Relaxed structures: Sc2RuIr

Films of Sc2RuIr with (110) faces were cut to different thicknesses. Each has the bulk's composition, and bare surfaces. The in-plane lattice was held at the bulk's, and all atoms relaxed.

Sc2RuIr (Fm-3m), relaxed in r2SCAN+SOC:
{"group": "Fm-3m", "cell": {"a": 6.399}, "sites": [["Ir", "4b", 0, 0, 0.5], ["Ru", "4a", 0, 0, 0], ["Sc", "8c", 0.25, 0.25, 0.25]]}

The (110) surface of Sc2RuIr (Fm-3m), 4.5 Å film, relaxed in r2SCAN:
8
Lattice="4.5249 0 0 0 6.3992 0 0 0 15.2461" pbc="T T F"
Sc 0 1.592 6.472
Sc 0 4.807 6.472
Ru 2.262 3.2 6.638
Ir 2.262 0 6.674
Ru 0 0 8.608
Ir 0 3.2 8.572
Sc 2.262 1.607 8.774
Sc 2.262 4.792 8.774

The (110) surface of Sc2RuIr (Fm-3m), 4.5 Å film, relaxed in PBEsol:
8
Lattice="4.489 0 0 0 6.3484 0 0 0 15.2461" pbc="T T F"
Sc 0 1.581 6.464
Sc 0 4.767 6.464
Ir 2.244 0 6.691
Ru 2.244 3.174 6.668
Ru 0 0 8.578
Ir 0 3.174 8.555
Sc 2.244 1.593 8.783
Sc 2.244 4.756 8.783

The (110) surface of Sc2RuIr (Fm-3m), 4.5 Å film, relaxed in r2SCAN+SOC:
8
Lattice="4.5251 0 0 0 6.3994 0 0 0 15.2461" pbc="T T F"
Sc 0 1.587 6.462
Sc 0 4.812 6.462
Ru 2.263 3.2 6.648
Ir 2.263 0 6.682
Ru 0 0 8.598
Ir 0 3.2 8.565
Sc 2.263 1.612 8.784
Sc 2.263 4.787 8.784

The (110) surface of Sc2RuIr (Fm-3m), 6.7 Å film, relaxed in r2SCAN:
12
Lattice="4.5249 0 0 0 6.3992 0 0 0 17.4922" pbc="T T F"
Sc 0 1.588 6.473
Sc 0 4.811 6.473
Ir 2.262 0 6.606
Ru 2.262 3.2 6.568
Ru 0 0 8.746
Sc 2.262 1.601 8.746
Ir 0 3.2 8.746
Sc 2.262 4.798 8.746
Ir 2.262 0 10.886
Ru 2.262 3.2 10.925
Sc 0 1.588 11.019
Sc 0 4.811 11.019

The (110) surface of Sc2RuIr (Fm-3m), 6.7 Å film, relaxed in PBEsol:
12
Lattice="4.489 0 0 0 6.3484 0 0 0 17.4922" pbc="T T F"
Sc 0 1.579 6.482
Sc 0 4.77 6.482
Ir 2.244 0 6.622
Ru 2.244 3.174 6.596
Ru 0 0 8.746
Sc 2.244 1.589 8.746
Ir 0 3.174 8.746
Sc 2.244 4.759 8.746
Ir 2.244 0 10.871
Ru 2.244 3.174 10.896
Sc 0 1.579 11.01
Sc 0 4.77 11.01

The (110) surface of Sc2RuIr (Fm-3m), 6.7 Å film, relaxed in r2SCAN+SOC:
12
Lattice="4.5251 0 0 0 6.3994 0 0 0 17.4922" pbc="T T F"
Sc 0 1.59 6.471
Sc 0 4.809 6.471
Ir 2.263 0 6.602
Ru 2.263 3.2 6.572
Ru 0 0 8.746
Sc 2.263 1.602 8.746
Ir 0 3.2 8.746
Sc 2.263 4.797 8.746
Ir 2.263 0 10.89
Ru 2.263 3.2 10.92
Sc 0 1.59 11.021
Sc 0 4.809 11.021

The (110) surface of Sc2RuIr (Fm-3m), 9.0 Å film, relaxed in r2SCAN:
16
Lattice="4.5249 0 0 0 6.3992 0 0 0 19.7383" pbc="T T F"
Sc 0 1.597 6.477
Sc 0 4.802 6.477
Ir 2.262 0 6.612
Ru 2.262 3.2 6.576
Ru 0 0 8.719
Sc 2.262 1.603 8.739
Ir 0 3.2 8.724
Sc 2.262 4.796 8.739
Ir 2.262 0 11.015
Sc 0 1.596 11
Ru 2.262 3.2 11.019
Sc 0 4.803 11
Ir 0 3.2 13.126
Ru 0 0 13.162
Sc 2.262 1.603 13.261
Sc 2.262 4.797 13.261

The (110) surface of Sc2RuIr (Fm-3m), 9.0 Å film, relaxed in PBEsol:
16
Lattice="4.489 0 0 0 6.3484 0 0 0 19.7383" pbc="T T F"
Sc 0 1.585 6.494
Sc 0 4.763 6.494
Ir 2.244 0 6.639
Ru 2.244 3.174 6.613
Ru 0 0 8.721
Sc 2.244 1.591 8.749
Ir 0 3.174 8.728
Sc 2.244 4.758 8.749
Ir 2.244 0 11.01
Sc 0 1.584 10.989
Ru 2.244 3.174 11.017
Sc 0 4.765 10.989
Ru 0 0 13.125
Ir 0 3.174 13.099
Sc 2.244 1.589 13.244
Sc 2.244 4.759 13.244

The (110) surface of Sc2RuIr (Fm-3m), 9.0 Å film, relaxed in r2SCAN+SOC:
16
Lattice="4.5251 0 0 0 6.3994 0 0 0 19.7383" pbc="T T F"
Sc 0 1.594 6.475
Sc 0 4.806 6.475
Ir 2.263 0 6.608
Ru 2.263 3.2 6.58
Ru 0 0 8.719
Sc 2.263 1.603 8.74
Ir 0 3.2 8.722
Sc 2.263 4.796 8.74
Ir 2.263 0 11.016
Sc 0 1.596 10.998
Ru 2.263 3.2 11.019
Sc 0 4.803 10.998
Ir 0 3.2 13.13
Ru 0 0 13.158
Sc 2.263 1.606 13.263
Sc 2.263 4.793 13.263
